Relaxed structures: BaFeRhP2

One point defect at a time was put into BaFeRhP2: Rh-on-Fe antisite; Fe-on-Rh antisite; Ba vacancy. The perfect cell has 25 atoms. Its lattice was held, and the atoms relaxed.

A neutral Rh-on-Fe antisite in BaFeRhP2 (I-4m2), 25-atom cell, relaxed in r2SCAN:
{"group": "I-4", "cell": {"a": 8.665, "c": 12.59}, "sites": [["Ba", "2a", 0, 0, 0], ["Ba", "8g", 0.0994, 0.6982, 0.5011], ["Fe", "8g", 0.0974, 0.2007, 0.2512], ["P", "4e", 0, 0, 0.3462], ["P", "8g", 0.1006, 0.6991, 0.1552], ["P", "8g", 0.1062, 0.7135, 0.845], ["Rh", "2c", 0, 0.5, 0.25], ["Rh", "2d", 0, 0.5, 0.75], ["Rh", "8g", 0.1007, 0.1988, 0.7496]]}

A neutral Rh-on-Fe antisite in BaFeRhP2 (I-4m2), 25-atom cell, relaxed in PBEsol:
{"group": "I-4", "cell": {"a": 8.6, "c": 12.368}, "sites": [["Ba", "2a", 0, 0, 0], ["Ba", "8g", 0.0991, 0.6982, 0.501], ["Fe", "8g", 0.0974, 0.2008, 0.2513], ["P", "4e", 0, 0, 0.3485], ["P", "8g", 0.1004, 0.6993, 0.1529], ["P", "8g", 0.106, 0.7131, 0.8475], ["Rh", "2c", 0, 0.5, 0.25], ["Rh", "2d", 0, 0.5, 0.75], ["Rh", "8g", 0.1007, 0.1988, 0.7495]]}

A neutral Fe-on-Rh antisite in BaFeRhP2 (I-4m2), 25-atom cell, relaxed in r2SCAN:
{"group": "I-4", "cell": {"a": 8.665, "c": 12.59}, "sites": [["Ba", "2a", 0, 0, 0], ["Ba", "8g", 0.1003, 0.7008, 0.5005], ["Fe", "2c", 0, 0.5, 0.25], ["Fe", "2d", 0, 0.5, 0.75], ["Fe", "8g", 0.0992, 0.2013, 0.2495], ["P", "4e", 0, 0, 0.3412], ["P", "8g", 0.0949, 0.6886, 0.1592], ["P", "8g", 0.1004, 0.7006, 0.8424], ["Rh", "8g", 0.1025, 0.1991, 0.752]]}

A neutral Fe-on-Rh antisite in BaFeRhP2 (I-4m2), 25-atom cell, relaxed in PBEsol:
{"group": "I-4", "cell": {"a": 8.6, "c": 12.368}, "sites": [["Ba", "2a", 0, 0, 0], ["Ba", "8g", 0.1003, 0.701, 0.5004], ["Fe", "2c", 0, 0.5, 0.25], ["Fe", "2d", 0, 0.5, 0.75], ["Fe", "8g", 0.0993, 0.2012, 0.2495], ["P", "4e", 0, 0, 0.3435], ["P", "8g", 0.095, 0.6888, 0.157], ["P", "8g", 0.1004, 0.7003, 0.8448], ["Rh", "8g", 0.1025, 0.1991, 0.7521]]}

A neutral Ba vacancy in BaFeRhP2 (I-4m2), 25-atom cell, relaxed in r2SCAN (doubtful: the result may have an error that comes from the set-up or the analysis):
{"group": "I-4", "cell": {"a": 8.665, "c": 12.59}, "sites": [["Ba", "8g", 0.1247, 0.6914, 0.5], ["Fe", "2d", 0, 0.5, 0.75], ["Fe", "8g", 0.0998, 0.1998, 0.2513], ["P", "4e", 0, 0, 0.3455], ["P", "8g", 0.0999, 0.6997, 0.8421], ["P", "8g", 0.1001, 0.7003, 0.1577], ["Rh", "2c", 0, 0.5, 0.25], ["Rh", "8g", 0.0993, 0.1992, 0.7489]]}

A neutral Ba vacancy in BaFeRhP2 (I-4m2), 25-atom cell, relaxed in PBEsol (doubtful: the result may have an error that comes from the set-up or the analysis):
{"group": "I-4", "cell": {"a": 8.6, "c": 12.368}, "sites": [["Ba", "8g", 0.1208, 0.6924, 0.5], ["Fe", "2d", 0, 0.5, 0.75], ["Fe", "8g", 0.0998, 0.1999, 0.2512], ["P", "4e", 0, 0, 0.3477], ["P", "8g", 0.1001, 0.6998, 0.8447], ["P", "8g", 0.1001, 0.7004, 0.155], ["Rh", "2c", 0, 0.5, 0.25], ["Rh", "8g", 0.0994, 0.1993, 0.7491]]}
